Relaxed structures: Ga2Al3As5

In Ga2Al3As5, every Ga atom was replaced by B or In. Each began in the structure of Ga2Al3As5, and the atoms and the lattice relaxed within its symmetry.

Ga2Al3As5 (I-4m2), relaxed in rVV10 (VASP):
{"group": "I-4m2", "cell": {"a": 4.086, "c": 28.832}, "sites": [["Al", "2b", 0, 0, 0.5], ["Al", "4e", 0, 0, 0.0997], ["As", "2d", 0, 0.5, 0.75], ["As", "4f", 0, 0.5, 0.1493], ["As", "4f", 0, 0.5, 0.5499], ["Ga", "4e", 0, 0, 0.3002]]}

Ga2Al3As5 (I-4m2), relaxed in OFR2 (VASP):
{"group": "I-4m2", "cell": {"a": 4.001, "c": 28.251}, "sites": [["Al", "2a", 0, 0, 0], ["Al", "4e", 0, 0, 0.3997], ["As", "2c", 0, 0.5, 0.25], ["As", "4f", 0, 0.5, 0.0502], ["As", "4f", 0, 0.5, 0.6503], ["Ga", "4e", 0, 0, 0.2003]]}

Ga2Al3As5 (I-4m2), relaxed in r2SCAN+D3(BJ)+SOC (our DFT code):
{"group": "I-4m2", "cell": {"a": 3.995, "c": 28.212}, "sites": [["Al", "2b", 0, 0, 0.5], ["Al", "4e", 0, 0, 0.1002], ["As", "2d", 0, 0.5, 0.75], ["As", "4f", 0, 0.5, 0.1501], ["As", "4f", 0, 0.5, 0.5501], ["Ga", "4e", 0, 0, 0.2999]]}

Ga2Al3As5 (I-4m2), relaxed in LDA (CP2K):
{"group": "I-4m2", "cell": {"a": 3.982, "c": 28.103}, "sites": [["Al", "2b", 0, 0, 0.5], ["Al", "4e", 0, 0, 0.1002], ["As", "2d", 0, 0.5, 0.75], ["As", "4f", 0, 0.5, 0.15], ["As", "4f", 0, 0.5, 0.5501], ["Ga", "4e", 0, 0, 0.2999]]}

B2Al3As5 (I-4m2), relaxed in rVV10 (VASP):
{"group": "I-4m2", "cell": {"a": 3.783, "c": 27.675}, "sites": [["Al", "2a", 0, 0, 0], ["Al", "4e", 0, 0, 0.3894], ["As", "2c", 0, 0.5, 0.25], ["As", "4f", 0, 0.5, 0.0554], ["As", "4f", 0, 0.5, 0.6667], ["B", "4e", 0, 0, 0.2085]]}

B2Al3As5 (I-4m2), relaxed in OFR2 (VASP):
{"group": "I-4m2", "cell": {"a": 3.725, "c": 27.273}, "sites": [["Al", "2b", 0, 0, 0.5], ["Al", "4e", 0, 0, 0.1106], ["As", "2d", 0, 0.5, 0.75], ["As", "4f", 0, 0.5, 0.1667], ["As", "4f", 0, 0.5, 0.5553], ["B", "4e", 0, 0, 0.2916]]}

B2Al3As5 (I-4m2), relaxed in r2SCAN+D3(BJ)+SOC (our DFT code):
{"group": "I-4m2", "cell": {"a": 3.71, "c": 27.212}, "sites": [["Al", "2a", 0, 0, 0], ["Al", "4e", 0, 0, 0.3895], ["As", "2c", 0, 0.5, 0.25], ["As", "4f", 0, 0.5, 0.0553], ["As", "4f", 0, 0.5, 0.6667], ["B", "4e", 0, 0, 0.2084]]}

B2Al3As5 (I-4m2), relaxed in LDA (CP2K):
{"group": "I-4m2", "cell": {"a": 3.688, "c": 27.05}, "sites": [["Al", "2a", 0, 0, 0], ["Al", "4e", 0, 0, 0.3891], ["As", "2c", 0, 0.5, 0.25], ["As", "4f", 0, 0.5, 0.0555], ["As", "4f", 0, 0.5, 0.6672], ["B", "4e", 0, 0, 0.2086]]}

In2Al3As5 (I-4m2), relaxed in r2SCAN (our DFT code):
{"group": "I-4m2", "cell": {"a": 4.13, "c": 29.297}, "sites": [["Al", "2b", 0, 0, 0.5], ["Al", "4e", 0, 0, 0.0942], ["As", "2d", 0, 0.5, 0.75], ["As", "4f", 0, 0.5, 0.1406], ["As", "4f", 0, 0.5, 0.5471], ["In", "4e", 0, 0, 0.3044]]}

In2Al3As5 (I-4m2), relaxed in PBEsol (our DFT code):
{"group": "I-4m2", "cell": {"a": 4.126, "c": 29.193}, "sites": [["Al", "2a", 0, 0, 0], ["Al", "4e", 0, 0, 0.4056], ["As", "2c", 0, 0.5, 0.25], ["As", "4f", 0, 0.5, 0.0472], ["As", "4f", 0, 0.5, 0.6408], ["In", "4e", 0, 0, 0.1957]]}

In2Al3As5 (I-4m2), relaxed in rVV10 (VASP):
{"group": "I-4m2", "cell": {"a": 4.198, "c": 29.804}, "sites": [["Al", "2a", 0, 0, 0], ["Al", "4e", 0, 0, 0.406], ["As", "2c", 0, 0.5, 0.25], ["As", "4f", 0, 0.5, 0.047], ["As", "4f", 0, 0.5, 0.6401], ["In", "4e", 0, 0, 0.1954]]}

In2Al3As5 (I-4m2), relaxed in OFR2 (VASP):
{"group": "I-4m2", "cell": {"a": 4.117, "c": 29.179}, "sites": [["Al", "2a", 0, 0, 0], ["Al", "4e", 0, 0, 0.4057], ["As", "2c", 0, 0.5, 0.25], ["As", "4f", 0, 0.5, 0.0471], ["As", "4f", 0, 0.5, 0.6407], ["In", "4e", 0, 0, 0.1956]]}

In2Al3As5 (I-4m2), relaxed in r2SCAN+D3(BJ)+SOC (our DFT code):
{"group": "I-4m2", "cell": {"a": 4.11, "c": 29.152}, "sites": [["Al", "2b", 0, 0, 0.5], ["Al", "4e", 0, 0, 0.0942], ["As", "2d", 0, 0.5, 0.75], ["As", "4f", 0, 0.5, 0.1405], ["As", "4f", 0, 0.5, 0.5471], ["In", "4e", 0, 0, 0.3044]]}

In2Al3As5 (I-4m2), relaxed in HSE06 (our DFT code):
{"group": "I-4m2", "cell": {"a": 4.133, "c": 29.302}, "sites": [["Al", "2b", 0, 0, 0.5], ["Al", "4e", 0, 0, 0.0943], ["As", "2d", 0, 0.5, 0.75], ["As", "4f", 0, 0.5, 0.1408], ["As", "4f", 0, 0.5, 0.5472], ["In", "4e", 0, 0, 0.3043]]}

In2Al3As5 (I-4m2), relaxed in LDA (CP2K):
{"group": "I-4m2", "cell": {"a": 4.096, "c": 28.995}, "sites": [["Al", "2a", 0, 0, 0], ["Al", "4e", 0, 0, 0.4056], ["As", "2c", 0, 0.5, 0.25], ["As", "4f", 0, 0.5, 0.0472], ["As", "4f", 0, 0.5, 0.6407], ["In", "4e", 0, 0, 0.1957]]}

In2Al3As5 (I-4m2), held on the lattice of Ga2Al3As5, relaxed in r2SCAN (our DFT code):
{"group": "I-4m2", "cell": {"a": 4.014, "c": 28.344}, "sites": [["Al", "2b", 0, 0, 0.5], ["Al", "4e", 0, 0, 0.094], ["As", "2d", 0, 0.5, 0.75], ["As", "4f", 0, 0.5, 0.1401], ["As", "4f", 0, 0.5, 0.547], ["In", "4e", 0, 0, 0.3046]]}

In2Al3As5 (I-4m2), held on the lattice of Ga2Al3As5, relaxed in PBEsol (our DFT code):
{"group": "I-4m2", "cell": {"a": 4.011, "c": 28.311}, "sites": [["Al", "2b", 0, 0, 0.5], ["Al", "4e", 0, 0, 0.0941], ["As", "2d", 0, 0.5, 0.75], ["As", "4f", 0, 0.5, 0.1404], ["As", "4f", 0, 0.5, 0.5471], ["In", "4e", 0, 0, 0.3045]]}

In2Al3As5 (I-4m2), held on the lattice of Ga2Al3As5, relaxed in rVV10 (VASP):
{"group": "I-4m2", "cell": {"a": 4.087, "c": 28.832}, "sites": [["Al", "2a", 0, 0, 0], ["Al", "4e", 0, 0, 0.4062], ["As", "2c", 0, 0.5, 0.25], ["As", "4f", 0, 0.5, 0.0469], ["As", "4f", 0, 0.5, 0.6398], ["In", "4e", 0, 0, 0.1952]]}

In2Al3As5 (I-4m2), held on the lattice of Ga2Al3As5, relaxed in OFR2 (VASP):
{"group": "I-4m2", "cell": {"a": 4.001, "c": 28.251}, "sites": [["Al", "2b", 0, 0, 0.5], ["Al", "4e", 0, 0, 0.0941], ["As", "2d", 0, 0.5, 0.75], ["As", "4f", 0, 0.5, 0.1403], ["As", "4f", 0, 0.5, 0.5471], ["In", "4e", 0, 0, 0.3045]]}

In2Al3As5 (I-4m2), held on the lattice of Ga2Al3As5, relaxed in r2SCAN+D3(BJ)+SOC (our DFT code):
{"group": "I-4m2", "cell": {"a": 3.995, "c": 28.212}, "sites": [["Al", "2a", 0, 0, 0], ["Al", "4e", 0, 0, 0.406], ["As", "2c", 0, 0.5, 0.25], ["As", "4f", 0, 0.5, 0.047], ["As", "4f", 0, 0.5, 0.6401], ["In", "4e", 0, 0, 0.1953]]}

In2Al3As5 (I-4m2), held on the lattice of Ga2Al3As5, relaxed in HSE06 (our DFT code):
{"group": "I-4m2", "cell": {"a": 4.019, "c": 28.402}, "sites": [["Al", "2b", 0, 0, 0.5], ["Al", "4e", 0, 0, 0.0941], ["As", "2d", 0, 0.5, 0.75], ["As", "4f", 0, 0.5, 0.1404], ["As", "4f", 0, 0.5, 0.5471], ["In", "4e", 0, 0, 0.3045]]}

In2Al3As5 (I-4m2), held on the lattice of Ga2Al3As5, relaxed in LDA (CP2K):
{"group": "I-4m2", "cell": {"a": 3.982, "c": 28.103}, "sites": [["Al", "2a", 0, 0, 0], ["Al", "4e", 0, 0, 0.406], ["As", "2c", 0, 0.5, 0.25], ["As", "4f", 0, 0.5, 0.047], ["As", "4f", 0, 0.5, 0.6401], ["In", "4e", 0, 0, 0.1954]]}
